Relaxed structures: Zn6SSe5

In Zn6SSe5, one Se atom in 10 (site 2 of 3) was replaced by As or Te. All runs used one cell of 24 atoms, in which the atoms and the lattice relaxed.

Zn6SSe5 (Pmm2), relaxed in B1WC (VASP):
{"group": "Pmm2", "cell": {"a": 3.948, "b": 11.842, "c": 5.578}, "sites": [["S", "1a", 0, 0, 0.2507], ["Se", "1d", 0.5, 0.5, 0.7509], ["Se", "2g", 0, 0.33, 0.2494], ["Se", "2h", 0.5, 0.1624, 0.7494], ["Zn", "1b", 0, 0.5, 0.0039], ["Zn", "1c", 0.5, 0, 0.4812], ["Zn", "2g", 0, 0.1589, 0.0046], ["Zn", "2h", 0.5, 0.3317, 0.5032]]}

As substituting for Se (site 2 of 3) in Zn6SSe5 (Pmm2), 1 in 10, relaxed in r2SCAN (our DFT code):
24
Lattice="-3.9459 -0.0004 -5.6249 3.9459 -0.0004 -5.6249 0 -11.9671 -0.0009" pbc="T T T"
Zn 0 -10.065 -11.229
Zn 0 -5.947 -11.164
Zn 0 -1.94 -11.152
S 0 -11.949 -9.852
Se 0 -8.029 -9.862
As 0 -3.952 -9.868
Zn -1.969 -7.999 -8.421
Zn 1.969 -7.999 -8.421
Zn -1.936 -3.968 -8.412
Zn 1.936 -3.968 -8.412
Se -1.972 -10.023 -7.046
Se 1.972 -10.023 -7.046
Se -1.984 -5.989 -7.034
Se 1.984 -5.989 -7.034
Se -1.986 -1.941 -7.041
Se 1.986 -1.941 -7.041
Zn 0 -10.065 -5.598
Zn 0 -5.982 -5.615
Zn 0 -1.906 -5.611
Se 0 -8.014 -4.232
Se 0 -3.952 -4.227
S 0 -0.003 -4.227
Zn -1.977 -0.002 -2.92
Zn 1.977 -0.002 -2.92

As substituting for Se (site 2 of 3) in Zn6SSe5 (Pmm2), 1 in 10, relaxed in PBEsol (our DFT code):
24
Lattice="-3.9225 -0.0008 -5.5921 3.9225 -0.0008 -5.5921 0 -11.9017 -0.0017" pbc="T T T"
Zn 0 -10.013 -11.163
Zn 0 -5.919 -11.1
Zn 0 -1.922 -11.088
S 0 -11.884 -9.793
Se 0 -7.987 -9.806
As 0 -3.93 -9.812
Zn -1.958 -7.956 -8.371
Zn 1.958 -7.956 -8.371
Zn -1.926 -3.947 -8.363
Zn 1.926 -3.947 -8.363
Se -1.961 -9.971 -7.006
Se 1.961 -9.971 -7.006
Se -1.974 -5.957 -6.994
Se 1.974 -5.957 -6.994
Se -1.976 -1.931 -6.999
Se 1.976 -1.931 -6.999
Zn 0 -10.013 -5.564
Zn 0 -5.948 -5.582
Zn 0 -1.894 -5.578
Se 0 -7.971 -4.209
Se 0 -3.929 -4.203
S 0 -0.005 -4.201
Zn -1.965 -0.003 -2.905
Zn 1.965 -0.003 -2.905

As substituting for Se (site 2 of 3) in Zn6SSe5 (Pmm2), 1 in 10, relaxed in HSE06 (our DFT code):
24
Lattice="-3.9703 -0.0001 -5.6648 3.9703 -0.0001 -5.6648 0 -12.0496 -0.0002" pbc="T T T"
Zn 0 -10.133 -11.308
Zn 0 -6 -11.245
Zn 0 -1.944 -11.235
S 0 -12.029 -9.92
Se 0 -8.086 -9.928
As 0 -3.98 -9.947
Zn -1.983 -8.055 -8.479
Zn 1.983 -8.055 -8.479
Zn -1.958 -3.996 -8.464
Zn 1.958 -3.996 -8.464
Se -1.985 -10.091 -7.095
Se 1.985 -10.091 -7.095
Se -1.994 -6.03 -7.085
Se 1.994 -6.03 -7.085
Se -1.995 -1.954 -7.093
Se 1.995 -1.954 -7.093
Zn 0 -6.026 -5.653
Zn 0 -1.917 -5.65
Zn 0 -10.132 -5.637
Se 0 -8.07 -4.261
Se 0 -3.979 -4.263
S 0 -0.002 -4.258
Zn -1.988 0 -2.937
Zn 1.988 0 -2.937

Te substituting for Se (site 2 of 3) in Zn6SSe5 (Pmm2), 1 in 10, relaxed in r2SCAN (our DFT code):
24
Lattice="-4.0004 -0.0002 -5.6479 4.0004 -0.0002 -5.6479 0 -12.0163 -0.0004" pbc="T T T"
Zn 0 -10.103 -11.295
S 0 -11.965 -9.881
Se 0 -8.102 -9.882
Te 0 -3.97 -9.889
Zn -1.999 -8.046 -8.469
Zn 1.999 -8.046 -8.469
Se -1.999 -10.065 -7.069
Se 1.999 -10.065 -7.069
Se -1.996 -6.05 -7.053
Se 1.996 -6.05 -7.053
Se -1.998 -1.91 -7.063
Se 1.998 -1.91 -7.063
Zn 0 -10.105 -5.632
Zn 0 -6.016 -5.618
Zn 0 -1.903 -5.614
S 0 -12.007 -4.238
Se 0 -8.058 -4.241
Se 0 -3.967 -4.238
Zn -2.004 -12 -2.945
Zn 2.004 -12 -2.945
Zn -1.911 -3.985 -2.72
Zn 1.911 -3.985 -2.72
Zn 0 -6.139 -0.023
Zn 0 -1.786 -0.017

Te substituting for Se (site 2 of 3) in Zn6SSe5 (Pmm2), 1 in 10, relaxed in PBEsol (our DFT code):
24
Lattice="-3.9763 -0.0001 -5.614 3.9763 -0.0001 -5.614 0 -11.9475 -0.0003" pbc="T T T"
Zn 0 -10.048 -11.227
S 0 -11.896 -9.819
Se 0 -8.058 -9.822
Te 0 -3.945 -9.831
Zn -1.987 -8.001 -8.417
Zn 1.987 -8.001 -8.417
Se -1.987 -10.008 -7.027
Se 1.987 -10.008 -7.027
Se -1.984 -6.014 -7.01
Se 1.984 -6.014 -7.01
Se -1.986 -1.899 -7.02
Se 1.986 -1.899 -7.02
Zn 0 -10.05 -5.597
Zn 0 -5.981 -5.582
Zn 0 -1.889 -5.579
S 0 -11.938 -4.211
Se 0 -8.013 -4.217
Se 0 -3.942 -4.215
Zn -1.991 -11.932 -2.93
Zn 1.991 -11.932 -2.93
Zn -1.899 -3.962 -2.703
Zn 1.899 -3.962 -2.703
Zn 0 -6.104 -0.021
Zn 0 -1.773 -0.016

Te substituting for Se (site 2 of 3) in Zn6SSe5 (Pmm2), 1 in 10, relaxed in HSE06 (our DFT code):
24
Lattice="-4.0243 -0.0002 -5.6828 4.0243 -0.0002 -5.6828 0 -12.0942 -0.0004" pbc="T T T"
Zn 0 -10.166 -11.363
Te 0 -3.996 -9.951
S 0 -12.044 -9.944
Se 0 -8.152 -9.943
Zn -2.011 -8.098 -8.52
Zn 2.011 -8.098 -8.52
Se -2.011 -10.129 -7.114
Se 2.011 -10.129 -7.114
Se -2.008 -6.088 -7.097
Se 2.008 -6.088 -7.097
Se -2.01 -1.924 -7.107
Se 2.01 -1.924 -7.107
Zn 0 -10.168 -5.667
Zn 0 -6.056 -5.652
Zn 0 -1.916 -5.648
S 0 -12.085 -4.266
Se 0 -8.11 -4.268
Se 0 -3.993 -4.265
Zn -2.015 -12.078 -2.959
Zn 2.015 -12.078 -2.959
Zn -1.923 -4.012 -2.738
Zn 1.923 -4.012 -2.738
Zn 0 -6.177 -0.023
Zn 0 -1.801 -0.017

Te substituting for Se (site 2 of 3) in Zn6SSe5 (Pmm2), 1 in 10, relaxed in B1WC (VASP):
24
Lattice="-3.9738 -0.0002 -5.609 3.9738 -0.0002 -5.609 0 -11.9238 -0.0003" pbc="T T T"
S 0 -11.872 -9.81
Se 0 -8.042 -9.812
Te 0 -3.937 -9.821
Zn -1.986 -7.985 -8.41
Zn 1.986 -7.985 -8.41
Se -1.986 -9.989 -7.021
Se 1.986 -9.989 -7.021
Se -1.983 -6.003 -7.003
Se 1.983 -6.003 -7.003
Se -1.984 -1.895 -7.014
Se 1.984 -1.895 -7.014
Zn 0 -10.027 -5.595
Zn 0 -5.968 -5.577
Zn 0 -1.886 -5.575
S 0 -11.914 -4.208
Se 0 -7.997 -4.213
Se 0 -3.934 -4.21
Zn -1.99 -11.909 -2.927
Zn 1.99 -11.909 -2.927
Zn -1.898 -3.955 -2.7
Zn 1.898 -3.955 -2.7
Zn 0 -10.026 -0.001
Zn 0 -6.091 -0.02
Zn 0 -1.772 -0.017
